Computed properties of Co2Cu4Al9 (P-3m1)

Co2Cu4Al9 was built from Ni2Cu4Al9 (P-3m1; itself made from Cu2Al3 by substitution) by replacing Ni by Co.

Method
We optimised the atoms and lattice with plane-wave r2SCAN in VASP, keeping the symmetry. For comparison we relaxed it with the machine-learned potential SevenNet-0.

Computing times, on virtual CPUs of a shared Intel Xeon server
Method | k-points | One run
r2SCAN (VASP) | 9×9×2 | 3.7 min on 6 CPUs
MS-PBEl (VASP) | 9×9×2 | 11 min on 2 CPUs
SevenNet-0 | n/a | under 1 s on 1 CPU
One run is the wall time to compute the 15-atom cell from scratch, at fixed geometry with those k-points, plus any analysis of its bands, orbitals and charges, which differs between methods.

The properties listed below are for a state with no moment on Co. The density of states is a broadened average over interpolated bands, and can be 20% or more from the value at the Fermi level itself.

Structure
The crystal is trigonal (P-3m1). Its primitive cell in extended XYZ format, in Å:
15
Lattice="4.0631 0 0 -2.0316 3.5188 0 0 0 14.759" pbc="T T T"
Al 0 0 9.519
Al 0 2.346 11.496
Al 2.032 1.173 12.991
Al 0 0 0
Al 0 2.346 1.768
Al 2.032 1.173 3.263
Al 0 0 5.24
Al 0 2.346 6.718
Al 2.032 1.173 8.041
Co 0 2.346 9.149
Co 2.032 1.173 5.61
Cu 0 2.346 13.989
Cu 2.032 1.173 10.536
Cu 0 2.346 4.223
Cu 2.032 1.173 0.77

Properties
Formation energy (eV/atom): r2SCAN gives −0.334, SevenNet-0 gives −0.343
Volume per atom (Å³): r2SCAN gives 14.07, SevenNet-0 gives 14.36
Bulk modulus (GPa): SevenNet-0 gives 119
Density of states within 0.4 eV of E_F (states/eV per atom): r2SCAN gives 0.22

It has no band gap in r2SCAN. RPA@r2SCAN in the program VASP has no result, as it didn't converge within the allowed steps.

Stability
At 0 K, SevenNet-0 finds no imaginary vibration in a supercell of 60 atoms.